Relaxed structures: Si3C2Ge

In Si3C2Ge, a fraction x of the Ge atoms was replaced by Sn. Every composition used one cell of 12 atoms with 2 of these sites, and the atoms and the lattice relaxed.

Si3C2Ge (P21), relaxed in LDA (CP2K):
{"group": "P2_1", "cell": {"a": 3.184, "b": 5.496, "c": 8.886, "beta": 100.23}, "sites": [["C", "2a", 0.2194, 0.6191, 0.4386], ["C", "2a", 0.4423, 0.1317, 0.8849], ["Ge", "2a", 0.1139, 0.1331, 0.2296], ["Si", "2a", 0.1121, 0.5511, 0.2245], ["Si", "2a", 0.2375, 0.9719, 0.4747], ["Si", "2a", 0.4637, 0.4681, 0.9265]]}

Si6C4SnGe (P1), relaxed in PBEsol (our DFT code):
12
Lattice="-3.1546 -0.0036 0.0006 0.001 -0.0196 -5.6552 -1.5875 -9.0933 -0.0308" pbc="T T T"
Si -3.158 -4.328 -5.493
Si -1.577 -0.665 -5.454
Sn -1.59 -6.948 -3.607
C -1.579 -1.13 -3.615
C -3.158 -3.954 -3.526
Si -3.155 -2.091 -3.133
Si -3.165 -8.672 -2.57
Si -1.58 -4.624 -2.629
C -3.163 -8.077 -0.761
Ge -3.154 -2.111 -0.782
C -1.582 -5.073 -0.694
Si -1.587 -7.021 -0.436

Si6C4SnGe (P1), relaxed in LDA (CP2K):
12
Lattice="-3.1464 -0.0036 0.0004 0.0006 -0.0096 -5.5971 -1.5835 -9.0002 -0.0149" pbc="T T T"
Si -3.151 -4.266 -5.436
Si -1.573 -0.671 -5.406
Sn -1.586 -6.875 -3.563
C -1.575 -1.103 -3.565
C -3.15 -3.904 -3.477
Si -3.147 -2.054 -3.084
Si -1.576 -4.588 -2.604
Si -3.157 -8.55 -2.546
Ge -3.145 -2.08 -0.757
C -3.155 -8.007 -0.745
C -1.578 -5.021 -0.679
Si -1.583 -6.958 -0.41

Si3C2Sn (Cmc21), unstable to distortion according to a learned potential, relaxed in r2SCAN (our DFT code):
{"group": "Cmc2_1", "cell": {"a": 3.118, "b": 18.392, "c": 5.879}, "sites": [["C", "4a", 0, 0.2221, 0.3735], ["C", "4a", 0, 0.4339, 0.8621], ["Si", "4a", 0, 0.1194, 0.4296], ["Si", "4a", 0, 0.2379, 0.0266], ["Si", "4a", 0, 0.4826, 0.5729], ["Sn", "4a", 0, 0.109, 0.8603]]}

Si3C2Sn (Cmc21), unstable to distortion according to a learned potential, relaxed in LDA (CP2K):
{"group": "Cmc2_1", "cell": {"a": 3.104, "b": 18.336, "c": 5.743}, "sites": [["C", "4a", 0, 0.2193, 0.3767], ["C", "4a", 0, 0.4387, 0.8642], ["Si", "4a", 0, 0.1164, 0.4303], ["Si", "4a", 0, 0.2424, 0.0343], ["Si", "4a", 0, 0.477, 0.5568], ["Sn", "4a", 0, 0.1159, 0.8627]]}
